Relaxed structures: In3AsSb2

One point defect at a time was put into In3AsSb2: In-on-As antisite (5-fold site); As-on-Sb antisite (next to 5 In and 1 Sb); Sb interstitial. The perfect cell has 24 atoms. Its lattice was held, and the atoms relaxed.

In3AsSb2 (Cm), relaxed in PBEsol:
{"group": "Cm", "cell": {"a": 6.119, "b": 5.853, "c": 17.381, "beta": 90.62}, "sites": [["As", "2a", 0.0675, 0.5, 0.2468], ["As", "2a", 0.0929, 0, 0.9242], ["In", "2a", 0.0564, 0, 0.2464], ["In", "2a", 0.067, 0.5, 0.9184], ["In", "2a", 0.0863, 0.5, 0.5861], ["In", "2a", 0.4116, 0, 0.097], ["In", "2a", 0.4251, 0, 0.401], ["In", "2a", 0.4343, 0.5, 0.7651], ["Sb", "2a", 0.0847, 0, 0.578], ["Sb", "2a", 0.4161, 0.5, 0.0664], ["Sb", "2a", 0.4237, 0.5, 0.421], ["Sb", "2a", 0.4344, 0, 0.7495]]}

A neutral In-on-As antisite (5-fold site) in In3AsSb2 (Cm), 24-atom cell, relaxed in PBEsol:
24
Lattice="0 5.8529 0 -6.119 0 0.0314 2.9614 -2.9265 17.365" pbc="T T T"
Sb -0.4 0 1.157
Sb -3.569 2.926 1.322
In -0.511 2.926 1.631
In -3.513 0 1.698
In 0.272 0 4.29
In -2.899 2.926 4.298
As 0.126 2.926 4.33
As -2.848 0 4.371
In -0.633 2.926 7.008
In -3.657 0 7.059
Sb -0.617 0 7.303
Sb -3.681 2.926 7.362
Sb 0.46 0 10.006
Sb -2.587 2.926 10.069
In -2.595 0 10.222
In 0.482 2.926 10.187
Sb -3.617 0 13.037
Sb -0.456 2.926 13.012
In -0.577 0 13.146
In -3.504 2.926 13.342
In -2.32 0 15.918
In 0.432 2.926 15.93
In 0.793 0 15.998
As -2.472 2.926 16.062

A neutral As-on-Sb antisite (next to 5 In and 1 Sb) in In3AsSb2 (Cm), 24-atom cell, relaxed in PBEsol:
24
Lattice="0 5.8529 0 -6.119 0 0.0314 2.9614 -2.9265 17.365" pbc="T T T"
Sb -0.56 0 1.172
Sb -3.587 2.926 1.174
In -3.666 0 1.743
In -0.547 2.926 1.709
As -2.662 0 4.31
In -2.732 2.926 4.296
As 0.396 2.926 4.296
In 0.322 0 4.41
In -3.361 0 7.046
In -0.44 2.926 7.016
As -0.426 0 7.251
Sb -3.512 2.926 7.334
Sb 0.416 0 9.807
Sb -2.595 2.926 10.083
In -2.602 0 10.202
In 0.493 2.926 10.195
Sb -3.592 0 13.017
Sb -0.487 2.926 13.007
In -0.527 0 13.262
In -3.545 2.926 13.353
In -2.789 0 15.968
As 0.427 0 16.037
In 0.29 2.926 15.971
As -2.604 2.926 16.098

A neutral Sb interstitial in In3AsSb2 (Cm), 24-atom cell, relaxed in PBEsol:
25
Lattice="0 5.8529 0 -6.119 0 0.0314 2.9614 -2.9265 17.365" pbc="T T T"
Sb -0.619 0.074 1.256
Sb -3.617 3.267 1.481
In -0.522 3.015 1.78
In -3.504 0.289 2.05
In 0.341 0.083 4.251
As 0.532 3.025 4.359
In -2.63 3.063 4.43
As -2.487 0.127 4.581
In -0.528 2.943 6.905
In -3.649 0.005 7.068
Sb -0.533 0.014 7.394
Sb -3.583 2.924 7.39
In 0.687 2.855 9.915
Sb -2.259 2.825 9.992
In -2.422 -0.107 10.082
Sb 0.662 -0.079 10.112
In -3.81 2.691 12.585
Sb -3.51 -0.274 12.949
Sb -0.609 2.789 13.031
In -0.464 -0.148 13.158
Sb -2.572 1.996 15.265
In 2.234 -0.504 15.893
In 0.699 2.869 15.852
As -0.364 0.38 16.111
As -1.751 -1.93 16.922
